Crystal record: Li5CuO4 (P-1)

The starting structure is a calculated one from the Alexandria database (agm002157119).

Our DFT code relaxed the cell in HSE06, with our DFT code's soft PAW datasets, plane waves to 420 eV, Gaussian smearing of 0.02 eV. That geometry also served for local-orbital PBEsol+U+D3(BJ) (SIESTA; U = 5 eV on Cu 3d). A copy was also relaxed with r2SCAN (our DFT code).

Computing times, on virtual CPUs of a shared AMD EPYC server
Method | k-points | One run
HSE06 (our DFT code) | 7×5×5 | 55 s on 2 CPUs
r2SCAN (our DFT code) | 7×5×5 | 54 s on 1 CPU
PBEsol+U+D3(BJ) (SIESTA) | 7×5×5 | not given
r2SCAN-L (VASP) | 7×5×5 | not given
r2SCAN+D3(BJ) (our DFT code) | 7×5×5 | 23 s on 1 CPU
HISS (our DFT code) | 5×3×3 | 45 s on 1 CPU
PBEsol+DMFT (w2dynamics) | 10×8×6 | not given
One run is the wall time to compute the 10-atom cell from scratch, at fixed geometry with those k-points, plus any analysis of its bands, orbitals and charges, which differs between methods. Semilocal runs correct the energies, forces and stresses of HISS (our DFT code) for a coarse k-mesh, and a single run's time leaves them out. DMFT's k-points and times are for primitive cells, which can have fewer atoms, and one run covers its bands and all the iterations of its loop.

Method | Band gap (eV) | Formation energy (eV/atom) | Volume per atom (Å³) | Harmonic-mean hole mass (m_e)
HSE06 | 2.75 | −1.551 | 8.81 | n/a
r2SCAN | 1.34 | −1.684 | 8.79 | 2.38
PBEsol+U+D3(BJ) | 1.09 | n/a | n/a | 3.16

In HSE06 the gap is indirect. Dynamical mean-field theory (PBEsol+DMFT in w2dynamics; U = 9.4 eV and J = 0.98 eV on Cu d; a static U of 8 eV on O p) describes the paramagnet at 600 K. Such results depend on U and J, and a gap is typically 0.6 eV off. The paramagnet is an insulator, whose states are 16% Cu d just below the gap and 32% just above. It has a gap of about 1.9 eV and no large unscreened d moment.

At 0 K, PBEsol in our DFT code finds no imaginary vibration at the zone centre.

{"space_group": "P-1 (No. 2)", "abc_angstrom": [3.417, 4.843, 5.504], "angles": [89.75, 76.2, 84.81], "sites": [["Li", "1a", 0, 0, 0], ["Li", "2i", 0.7011, 0.518, 0.1377], ["Li", "2i", 0.6941, 0.0019, 0.6419], ["O", "2i", 0.1623, 0.1974, 0.6669], ["O", "2i", 0.2118, 0.3243, 0.1902], ["Cu", "1g", 0, 0.5, 0.5]]}

Li has 4 O at 1.87 to 2.16 Å; Cu has 4 O at 1.84 to 1.86 Å.